Relaxed structures: RhCoZnAl

Films of RhCoZnAl with (110) faces were cut to different thicknesses. Each has the bulk's composition, and bare surfaces. The in-plane lattice was held at the bulk's, and all atoms relaxed.

The (110) surface of RhCoZnAl (F-43m), 4.1 Å film, spin-polarized, relaxed in r2SCAN:
8
Lattice="5.8264 0 0 0 4.1199 0 0 0 15.055" pbc="T T F"
Zn 4.388 0 6.219
Al 1.414 0 6.319
Co 2.916 2.06 6.641
Rh 0.021 2.06 6.7
Co 0.003 0 8.414
Rh 2.935 0 8.355
Al 4.327 2.06 8.736
Zn 1.475 2.06 8.836

The (110) surface of RhCoZnAl (F-43m), 4.1 Å film, spin-polarized, relaxed in PBEsol:
8
Lattice="5.8123 0 0 0 4.1099 0 0 0 15.055" pbc="T T F"
Zn 4.32 0 6.244
Al 1.482 0 6.355
Rh 0.021 2.055 6.654
Co 2.896 2.055 6.733
Co 5.802 0 8.322
Rh 2.927 0 8.401
Al 4.388 2.055 8.7
Zn 1.414 2.055 8.811

The (110) surface of RhCoZnAl (F-43m), 6.2 Å film, spin-polarized, relaxed in r2SCAN:
12
Lattice="5.8264 0 0 0 4.1199 0 0 0 17.1099" pbc="T T F"
Zn 4.346 0 6.342
Al 1.424 0 6.477
Rh 0 2.06 6.488
Co 2.931 2.06 6.603
Rh 2.941 0 8.555
Co 5.821 0 8.555
Zn 1.412 2.06 8.555
Al 4.469 2.06 8.555
Co 2.931 2.06 10.507
Al 1.424 0 10.633
Rh 0 2.06 10.622
Zn 4.346 0 10.768

The (110) surface of RhCoZnAl (F-43m), 6.2 Å film, spin-polarized, relaxed in PBEsol:
12
Lattice="5.8123 0 0 0 4.1099 0 0 0 17.1099" pbc="T T F"
Zn 4.319 0 6.36
Al 1.461 0 6.514
Rh 5.8 2.055 6.543
Co 2.922 2.055 6.618
Rh 2.945 0 8.555
Co 5.805 0 8.555
Zn 1.442 2.055 8.555
Al 4.395 2.055 8.555
Co 2.922 2.055 10.492
Al 1.461 0 10.596
Rh 5.8 2.055 10.567
Zn 4.319 0 10.75

The (110) surface of RhCoZnAl (F-43m), 8.2 Å film, spin-polarized, relaxed in r2SCAN:
16
Lattice="5.8264 0 0 0 4.1199 0 0 0 19.1649" pbc="T T F"
Zn 4.364 0 6.26
Al 1.386 0 6.39
Rh 5.817 2.06 6.536
Co 2.924 2.06 6.581
Rh 2.938 0 8.434
Co 0.01 0 8.532
Zn 1.43 2.06 8.609
Al 4.438 2.06 8.62
Al 1.525 0 10.545
Zn 4.344 0 10.556
Co 2.923 2.06 10.633
Rh 0.025 2.06 10.731
Co 0.011 0 12.584
Rh 2.903 0 12.628
Al 4.299 2.06 12.775
Zn 1.451 2.06 12.905

The (110) surface of RhCoZnAl (F-43m), 8.2 Å film, spin-polarized, relaxed in PBEsol:
16
Lattice="5.8123 0 0 0 4.1099 0 0 0 19.1649" pbc="T T F"
Zn 4.323 0 6.321
Al 1.437 0 6.461
Co 2.925 2.055 6.638
Rh 5.791 2.055 6.568
Co 0.001 0 8.52
Rh 2.932 0 8.499
Zn 1.445 2.055 8.598
Al 4.395 2.055 8.624
Al 1.489 0 10.541
Zn 4.351 0 10.567
Co 2.907 2.055 10.644
Rh 0.026 2.055 10.665
Co 0.019 0 12.527
Rh 2.884 0 12.597
Al 4.344 2.055 12.704
Zn 1.417 2.055 12.844

The (110) surface of RhCoZnAl (F-43m), 10.3 Å film, relaxed in r2SCAN:
20
Lattice="5.8264 0 0 0 4.1199 0 0 0 21.2198" pbc="T T F"
Zn 4.322 0 6.373
Al 1.463 0 6.505
Rh 5.81 2.06 6.54
Co 2.925 2.06 6.602
Co 5.824 0 8.538
Rh 2.929 0 8.559
Zn 1.456 2.06 8.56
Al 4.381 2.06 8.56
Al 1.468 0 10.61
Zn 4.382 0 10.61
Rh 0.009 2.06 10.61
Co 2.921 2.06 10.61
Rh 2.929 0 12.661
Co 5.824 0 12.681
Zn 1.456 2.06 12.66
Al 4.381 2.06 12.659
Co 2.925 2.06 14.618
Al 1.463 0 14.715
Rh 5.81 2.06 14.68
Zn 4.322 0 14.847

The (110) surface of RhCoZnAl (F-43m), 10.3 Å film, relaxed in PBEsol:
20
Lattice="5.8123 0 0 0 4.1099 0 0 0 21.2198" pbc="T T F"
Zn 4.311 0 6.369
Al 1.458 0 6.496
Co 2.92 2.055 6.622
Rh 5.793 2.055 6.558
Co 0 0 8.54
Rh 2.923 0 8.558
Zn 1.453 2.055 8.569
Al 4.372 2.055 8.574
Al 1.466 0 10.61
Zn 4.37 0 10.61
Rh 0.009 2.055 10.61
Co 2.912 2.055 10.61
Al 4.372 2.055 12.646
Co 0 0 12.68
Rh 2.923 0 12.662
Zn 1.453 2.055 12.651
Co 2.92 2.055 14.598
Al 1.458 0 14.723
Rh 5.793 2.055 14.662
Zn 4.311 0 14.851
